Relaxed structures: B2AlSb3

In B2AlSb3, every Sb atom was replaced by N, P or As. Each began in the structure of B2AlSb3, and the atoms and the lattice relaxed within its symmetry.

B2AlSb3 (Imm2), relaxed in PBE (GPAW):
{"group": "Imm2", "cell": {"a": 3.905, "b": 11.843, "c": 5.644}, "sites": [["Al", "2a", 0, 0, 0.0019], ["B", "4d", 0, 0.3284, 0.0018], ["Sb", "2b", 0, 0.5, 0.196], ["Sb", "4d", 0, 0.1842, 0.2743]]}

B2AlSb3 (Imm2), relaxed in vdW-DF (SIESTA):
{"group": "Imm2", "cell": {"a": 3.995, "b": 12.074, "c": 5.745}, "sites": [["Al", "2a", 0, 0, 0.0007], ["B", "4d", 0, 0.3287, 0.002], ["Sb", "2b", 0, 0.5, 0.2001], ["Sb", "4d", 0, 0.1828, 0.2726]]}

B2AlAs3 (Imm2), relaxed in PBEsol (VASP):
{"group": "Imm2", "cell": {"a": 3.548, "b": 10.769, "c": 5.153}, "sites": [["Al", "2a", 0, 0, 0.9985], ["As", "2b", 0, 0.5, 0.8082], ["As", "4d", 0, 0.1853, 0.7241], ["B", "4d", 0, 0.3283, 0.9977]]}

B2AlAs3 (Imm2), relaxed in PBE (GPAW):
{"group": "Imm2", "cell": {"a": 3.583, "b": 10.861, "c": 5.193}, "sites": [["Al", "2a", 0, 0, 0.9991], ["As", "2b", 0, 0.5, 0.807], ["As", "4d", 0, 0.185, 0.7245], ["B", "4d", 0, 0.3283, 0.9974]]}

B2AlAs3 (Imm2), relaxed in vdW-DF (SIESTA):
{"group": "Imm2", "cell": {"a": 3.655, "b": 11.046, "c": 5.271}, "sites": [["Al", "2a", 0, 0, 0.0006], ["As", "2b", 0, 0.5, 0.8024], ["As", "4d", 0, 0.1833, 0.7265], ["B", "4d", 0, 0.3286, 0.997]]}
